Relaxed structures: Cd2ZnS2Se

In Cd2ZnS2Se, every Cd atom was replaced by Mg, Sn, Hg or Pb. Each began in the structure of Cd2ZnS2Se, and the atoms and the lattice relaxed within its symmetry.

Cd2ZnS2Se (Cm), relaxed in LDA (VASP):
{"group": "Cm", "cell": {"a": 13.378, "b": 3.996, "c": 5.723, "beta": 115.05}, "sites": [["Cd", "2a", 0.1577, 0.5, 0.6623], ["Cd", "2a", 0.3359, 0, 0.3181], ["S", "2a", 0.0018, 0.5, 0.222], ["S", "2a", 0.1572, 0, 0.9234], ["Se", "2a", 0.3417, 0.5, 0.6108], ["Zn", "2a", 0.0058, 0, 0.0134]]}

Pb2ZnS2Se (Cm), relaxed in LDA (VASP):
{"group": "Cm", "cell": {"a": 16.674, "b": 4.056, "c": 4.387, "beta": 101.36}, "sites": [["Pb", "2a", 0.1639, 0.5, 0.7586], ["Pb", "2a", 0.3401, 0, 0.4511], ["S", "2a", 0.0004, 0.5, 0.7231], ["S", "2a", 0.36, 0.5, 0.0503], ["Se", "2a", 0.14, 0, 0.2752], ["Zn", "2a", 0.4957, 0.5, 0.9916]]}

Mg2ZnS2Se (Cm), held on the lattice of Cd2ZnS2Se, relaxed in LDA (VASP):
{"group": "Cm", "cell": {"a": 13.378, "b": 3.996, "c": 5.723, "beta": 115.05}, "sites": [["Mg", "2a", 0.1651, 0.5, 0.6823], ["Mg", "2a", 0.3416, 0, 0.334], ["S", "2a", 0.3396, 0.5, 0.0795], ["S", "2a", 0.498, 0, 0.7663], ["Se", "2a", 0.1613, 0, 0.3988], ["Zn", "2a", 0.4944, 0.5, 0.989]]}
